Magnetic moments of PrNi4Ge2 (P42/mnm)

The starting structure is that of ErFe4Ge2 (Pnnm), with Er replaced by Pr, and Fe replaced by Ni.

VASP relaxed the atoms and the lattice in PBE, with PBE PAW potentials (Ni_pv, Ge_d, Pr_3), a 520 eV cutoff, Gaussian smearing of 0.1 eV and 4×4×7 k-points along the computed cell's own vectors. The spins are collinear and spin–orbit coupling is left out, so no moment has an orbital part. An atom's moment is the part within a sphere round it, so the atoms' moments needn't add up to the cell's.

Computing times, on virtual CPUs of a shared Intel Xeon server
Method | k-points | Work | Runs | Total CPU time
PBE (VASP) | 4×4×7 | 1 cell of 14 atoms, relaxed | 5 | 7.1 h
A total includes any relaxation, mostly from another method's geometry, and further runs for band edges, spin states, other properties or references, whose cells and meshes can differ.

The 4f electrons of Pr are frozen in the core, as in Pr³⁺, so no computed moment includes theirs. By Hund's rules the free ion has 3.2 μB, from spin and orbit together, and a crystal's field can lower that. The PBE formation energy is against the pure elements, each relaxed by the same method, and has no fitted corrections. In a test on known compounds, such values lay typically 0.05 eV per atom from measured enthalpies, and over 0.18 in one case of ten. It doesn't show whether the crystal is stable against other compounds.

Property | Method and value
Net spin moment of the 14-atom cell, without the 4f electrons of Pr | PBE gives 0.00 μB
Formation energy | PBE gives −0.464 eV/atom
Volume | PBE gives 14.85 Å³ per atom

In PBE the state given has no atom with a moment of 0.1 μB or more, and no gap or one of under 0.1 eV. Its spins started with sizes of 1.5 μB on Ni. The crystal was first relaxed from a start with parallel spins, and two other patterns of signs were then tried at that geometry. Both ended with much the same moments as the first. An order that wasn't tried may lie lower. The relaxation kept the symmetry of the atoms and their starting spins. Any distortions of under 0.02 Å were then averaged out. The crystal started in the space group Pnnm and ended in P42/mnm.

The crystal is tetragonal, P42/mnm (No. 136), with a = 7.436 Å, c = 3.759 Å. These and the sites are of the conventional cell, and the computed one has 14 atoms.

Element | Site | Position | Spin moment in PBE, without the 4f electrons of Pr (μB)
Ni | 8i | 0.1509, 0.4144, 0 | 0.00
Ge | 4g | 0.2787, 0.7213, 0 | 0.00
Pr | 2a | 0, 0, 0 | 0.00